Orthorhombic LuPdAs from first principles

LuPdAs was modelled from YPdAs (Pnma) by replacing Y by Lu.

Method
We optimised the atoms and lattice with plane-wave r2SCAN in our DFT code, keeping the symmetry. For comparison we relaxed it with PBEsol (our DFT code) and the machine-learned potential PET-OMat-S.

Computing times, on virtual CPUs of a shared AMD EPYC server
Method | k-points | One run
r2SCAN (our DFT code) | 5×8×4 | 2.4 min on 1 CPU
r2SCAN (VASP) | 5×8×4 | not given
PBEsol (our DFT code) | 5×8×4 | 82 s on 1 CPU
TPSS (VASP) | 5×8×4 | not given
HSE06 (our DFT code) | 5×8×4 | 2.2 min on 8 CPUs
PET-OMat-S | n/a | under 1 s on 1 CPU
One run is the wall time to compute the 12-atom cell from scratch, at fixed geometry with those k-points, plus any analysis of its bands, orbitals and charges, which differs between methods.

The density of states is a broadened average over interpolated bands, and can be 20% or more from the value at the Fermi level itself.

Structure
Orthorhombic, Pnma (No. 62), with a = 6.931 Å, b = 4.029 Å, c = 7.871 Å
As 4c (0.241, 1/4, 0.122)
Lu 4c (0.037, 1/4, 0.809)
Pd 4c (0.139, 1/4, 0.437)

Properties
Property | r2SCAN | PBEsol | PET-OMat-S
Formation energy (eV/atom) | −1.256 | −1.179 | −1.142
Volume per atom (Å³) | 18.31 | 17.78 | 18.67
Bulk modulus (GPa) | n/a | 127 | 109
Density of states within 0.4 eV of E_F (states/eV per atom) | 0.10 | 0.12 | n/a
Shear modulus (GPa) | n/a | 63 | 50
Debye temperature from elasticity (K) | n/a | 302 | 273

It has no band gap in r2SCAN.

Stability
At 0 K, PBEsol finds no imaginary vibration at the zone centre.